Relaxed structures: In5P2Sb3

Films of In5P2Sb3 with (010) faces were cut to different thicknesses. Each has the bulk's composition, and bare surfaces. Indices refer to the conventional cell of the ordered crystal (Immm). The in-plane lattice was held at the bulk's, and all atoms relaxed.

The (010) surface of In5P2Sb3 (Immm), 5.8 Å film, relaxed in r2SCAN:
20
Lattice="21.5991 0 0 0 3.9984 0 0 0 15.8845" pbc="T T F"
Sb 0 0 5.668
Sb 4.569 0 5.986
Sb 17.03 0 5.986
In 2.267 1.999 6.398
In 19.332 1.999 6.398
P 8.771 0 6.878
P 12.828 0 6.878
In 6.871 1.999 7.01
In 14.728 1.999 7.01
In 10.8 1.999 7.245
In 0 0 8.64
In 3.929 0 8.875
In 17.67 0 8.875
P 2.029 1.999 9.007
P 19.57 1.999 9.007
In 8.533 0 9.486
In 13.066 0 9.486
Sb 6.231 1.999 9.899
Sb 15.368 1.999 9.899
Sb 10.8 1.999 10.217

The (010) surface of In5P2Sb3 (Immm), 5.8 Å film, relaxed in PBEsol:
20
Lattice="21.6295 0 0 0 3.9284 0 0 0 15.8845" pbc="T T F"
Sb 0 0 5.629
Sb 4.576 0 5.96
Sb 17.053 0 5.96
In 2.238 1.964 6.485
In 19.391 1.964 6.485
P 8.799 0 6.794
P 12.831 0 6.794
In 6.87 1.964 7.025
In 14.76 1.964 7.025
In 10.815 1.964 7.248
In 0 0 8.636
In 3.945 0 8.859
In 17.685 0 8.859
P 2.016 1.964 9.091
P 19.613 1.964 9.091
In 8.576 0 9.399
In 13.053 0 9.399
Sb 6.238 1.964 9.925
Sb 15.391 1.964 9.925
Sb 10.815 1.964 10.256

The (010) surface of In5P2Sb3 (Immm), 8.7 Å film, relaxed in r2SCAN:
30
Lattice="21.5991 0 0 0 3.9984 0 0 0 18.769" pbc="T T F"
Sb 0 0 6.414
Sb 4.527 0 6.369
P 8.822 0 6.431
P 12.777 0 6.431
Sb 17.072 0 6.369
In 7.053 1.999 6.498
In 10.8 1.999 6.456
In 14.546 1.999 6.498
In 2.276 1.999 6.7
In 19.323 1.999 6.7
In 0 0 9.384
In 3.98 0 9.384
In 8.591 0 9.384
In 13.008 0 9.384
In 17.619 0 9.384
P 2.151 1.999 9.384
Sb 6.405 1.999 9.384
Sb 10.8 1.999 9.384
Sb 15.194 1.999 9.384
P 19.448 1.999 9.384
In 2.276 1.999 12.069
In 19.323 1.999 12.069
P 8.822 0 12.338
P 12.777 0 12.338
In 7.053 1.999 12.271
In 10.8 1.999 12.313
In 14.546 1.999 12.271
Sb 0 0 12.355
Sb 4.527 0 12.4
Sb 17.072 0 12.4

The (010) surface of In5P2Sb3 (Immm), 8.7 Å film, relaxed in PBEsol:
30
Lattice="21.6295 0 0 0 3.9284 0 0 0 18.769" pbc="T T F"
Sb 0 0 6.396
Sb 4.585 0 6.42
Sb 17.045 0 6.42
P 8.845 0 6.51
P 12.785 0 6.51
In 7.068 1.964 6.514
In 10.815 1.964 6.475
In 14.561 1.964 6.514
In 2.292 1.964 6.708
In 19.337 1.964 6.708
In 0 0 9.384
In 3.919 0 9.384
In 8.564 0 9.384
In 13.065 0 9.384
In 17.711 0 9.384
P 2.098 1.964 9.384
Sb 6.316 1.964 9.384
Sb 10.815 1.964 9.384
Sb 15.313 1.964 9.384
P 19.532 1.964 9.384
In 2.292 1.964 12.061
In 19.337 1.964 12.061
Sb 4.585 0 12.349
P 8.845 0 12.259
P 12.785 0 12.259
Sb 17.045 0 12.349
In 7.068 1.964 12.255
In 10.815 1.964 12.294
In 14.561 1.964 12.255
Sb 0 0 12.373

The (010) surface of In5P2Sb3 (Immm), 11.5 Å film, relaxed in r2SCAN:
40
Lattice="21.5991 0 0 0 3.9984 0 0 0 21.6535" pbc="T T F"
Sb 0 0 5.332
In 2.339 1.999 5.918
In 19.26 1.999 5.918
Sb 4.805 0 5.997
Sb 16.794 0 5.997
In 6.947 1.999 7.053
In 14.652 1.999 7.053
P 8.797 0 7.214
P 12.802 0 7.214
In 10.8 1.999 7.378
In 0 0 8.282
P 1.965 1.999 8.527
P 19.634 1.999 8.527
In 3.624 0 8.592
In 17.975 0 8.592
In 8.68 0 9.868
In 12.92 0 9.868
Sb 6.385 1.999 10.29
Sb 15.214 1.999 10.29
Sb 10.8 1.999 10.41
Sb 0 0 11.243
Sb 4.414 0 11.364
Sb 17.185 0 11.364
In 2.12 1.999 11.785
In 19.479 1.999 11.785
P 8.835 0 13.127
P 12.764 0 13.127
In 7.176 1.999 13.062
In 14.423 1.999 13.062
In 10.8 1.999 13.372
In 0 0 14.276
P 2.002 1.999 14.439
P 19.597 1.999 14.439
In 3.852 0 14.6
In 17.747 0 14.6
In 8.46 0 15.735
In 13.139 0 15.735
Sb 5.995 1.999 15.657
Sb 15.604 1.999 15.657
Sb 10.8 1.999 16.322

The (010) surface of In5P2Sb3 (Immm), 11.5 Å film, relaxed in PBEsol:
40
Lattice="21.6295 0 0 0 3.9284 0 0 0 21.6535" pbc="T T F"
Sb 0 0 5.642
Sb 4.74 0 6.076
Sb 16.89 0 6.076
In 2.323 1.964 6.222
In 19.307 1.964 6.222
In 6.972 1.964 7.003
In 14.658 1.964 7.003
P 8.825 0 7.173
P 12.805 0 7.173
In 10.815 1.964 7.252
In 0 0 8.539
In 3.738 0 8.754
In 17.891 0 8.754
P 2.018 1.964 8.871
P 19.611 1.964 8.871
In 8.589 0 9.839
In 13.041 0 9.839
Sb 6.289 1.964 10.035
Sb 15.34 1.964 10.035
Sb 10.815 1.964 10.206
Sb 0 0 11.447
Sb 4.526 0 11.618
Sb 17.104 0 11.618
In 2.226 1.964 11.815
In 19.404 1.964 11.815
P 8.797 0 12.782
P 12.833 0 12.782
In 7.077 1.964 12.9
In 14.553 1.964 12.9
In 10.815 1.964 13.114
In 0 0 14.402
P 1.99 1.964 14.48
P 19.639 1.964 14.48
In 3.843 0 14.651
In 17.787 0 14.651
In 8.492 0 15.432
In 13.138 0 15.432
Sb 6.075 1.964 15.578
Sb 15.555 1.964 15.578
Sb 10.815 1.964 16.012
